Relaxed structures: Sr2SeS

Films of Sr2SeS with (110) faces were cut to different thicknesses. Each has the bulk's composition, and bare surfaces. Indices refer to the conventional cell of the ordered crystal (P4/mmm). On the cubic axes of the simpler crystal in which Se and S aren't told apart, (110) is of the type {100}. The in-plane lattice was held at the bulk's, and all atoms relaxed.

The (110) surface of Sr2SeS (P4/mmm), 6.2 Å film, relaxed in r2SCAN (VASP):
8
Lattice="6.1664 0 0 0 6.166 0 0 0 16.0928" pbc="T T F"
Se 3.083 3.083 6.416
S 0 0 6.553
Sr 3.083 0 6.57
Sr 0 3.083 6.616
Sr 0 0 9.477
S 0 3.083 9.54
Sr 3.083 3.083 9.523
Se 3.083 0 9.677

The (110) surface of Sr2SeS (P4/mmm), 6.2 Å film, relaxed in PBE (Quantum ESPRESSO):
8
Lattice="6.1797 0 0 0 6.1791 0 0 0 16.0928" pbc="T T F"
Se 3.09 3.09 6.403
S 0 0 6.553
Sr 3.09 0 6.576
Sr 0 3.09 6.622
Sr 0 0 9.471
S 0 3.09 9.54
Sr 3.09 3.09 9.516
Se 3.09 0 9.69

The (110) surface of Sr2SeS (P4/mmm), 9.3 Å film, relaxed in r2SCAN (VASP):
12
Lattice="6.1664 0 0 0 6.166 0 0 0 19.1857" pbc="T T F"
Se 3.083 3.083 6.428
Sr 3.083 0 6.526
S 0 0 6.577
Sr 0 3.083 6.635
Sr 0 0 9.593
Se 3.083 0 9.593
S 0 3.083 9.593
Sr 3.083 3.083 9.593
S 0 0 12.609
Sr 0 3.083 12.551
Sr 3.083 0 12.659
Se 3.083 3.083 12.758

The (110) surface of Sr2SeS (P4/mmm), 9.3 Å film, relaxed in PBE (Quantum ESPRESSO):
12
Lattice="6.1797 0 0 0 6.1791 0 0 0 19.1857" pbc="T T F"
Se 3.09 3.09 6.414
Sr 3.09 0 6.525
S 0 0 6.575
Sr 0 3.09 6.64
Sr 0 0 9.593
Se 3.09 0 9.593
S 0 3.09 9.593
Sr 3.09 3.09 9.593
Sr 0 3.09 12.546
S 0 0 12.61
Sr 3.09 0 12.661
Se 3.09 3.09 12.772

The (110) surface of Sr2SeS (P4/mmm), 12.4 Å film, relaxed in r2SCAN (VASP):
16
Lattice="6.1664 0 0 0 6.166 0 0 0 22.2785" pbc="T T F"
Se 3.083 3.083 6.412
Sr 3.083 0 6.531
S 0 0 6.599
Sr 0 3.083 6.653
Sr 0 0 9.6
Se 3.083 0 9.601
S 0 3.083 9.613
Sr 3.083 3.083 9.565
S 0 0 12.666
Sr 3.083 0 12.713
Sr 0 3.083 12.678
Se 3.083 3.083 12.678
Sr 0 0 15.625
S 0 3.083 15.68
Sr 3.083 3.083 15.748
Se 3.083 0 15.867

The (110) surface of Sr2SeS (P4/mmm), 12.4 Å film, relaxed in PBE (Quantum ESPRESSO):
16
Lattice="6.1797 0 0 0 6.1791 0 0 0 22.2785" pbc="T T F"
Se 3.09 3.09 6.392
Sr 3.09 0 6.528
S 0 0 6.595
Sr 0 3.09 6.655
Sr 0 0 9.596
Se 3.09 0 9.6
S 0 3.09 9.609
Sr 3.09 3.09 9.557
S 0 0 12.669
Sr 3.09 0 12.721
Sr 0 3.09 12.683
Se 3.09 3.09 12.678
Sr 0 0 15.624
S 0 3.09 15.684
Sr 3.09 3.09 15.751
Se 3.09 0 15.887

The (110) surface of Sr2SeS (P4/mmm), 15.5 Å film, relaxed in r2SCAN (VASP):
20
Lattice="6.1664 0 0 0 6.166 0 0 0 25.3713" pbc="T T F"
Se 3.083 3.083 6.415
Sr 3.083 0 6.526
S 0 0 6.606
Sr 0 3.083 6.663
Sr 0 0 9.614
Se 3.083 0 9.589
S 0 3.083 9.627
Sr 3.083 3.083 9.569
S 0 0 12.686
Sr 3.083 0 12.686
Sr 0 3.083 12.686
Se 3.083 3.083 12.686
S 0 3.083 15.745
Sr 0 0 15.757
Se 3.083 0 15.782
Sr 3.083 3.083 15.802
Sr 0 3.083 18.708
S 0 0 18.766
Sr 3.083 0 18.846
Se 3.083 3.083 18.957

The (110) surface of Sr2SeS (P4/mmm), 15.5 Å film, relaxed in PBE (Quantum ESPRESSO):
20
Lattice="6.1797 0 0 0 6.1791 0 0 0 25.3713" pbc="T T F"
Se 3.09 3.09 6.395
Sr 3.09 0 6.522
S 0 0 6.602
Sr 0 3.09 6.665
Sr 0 0 9.609
Se 3.09 0 9.586
S 0 3.09 9.624
Sr 3.09 3.09 9.561
S 0 0 12.686
Sr 3.09 0 12.686
Sr 0 3.09 12.686
Se 3.09 3.09 12.686
S 0 3.09 15.748
Sr 0 0 15.762
Se 3.09 0 15.786
Sr 3.09 3.09 15.81
Sr 0 3.09 18.706
S 0 0 18.769
Sr 3.09 0 18.849
Se 3.09 3.09 18.977
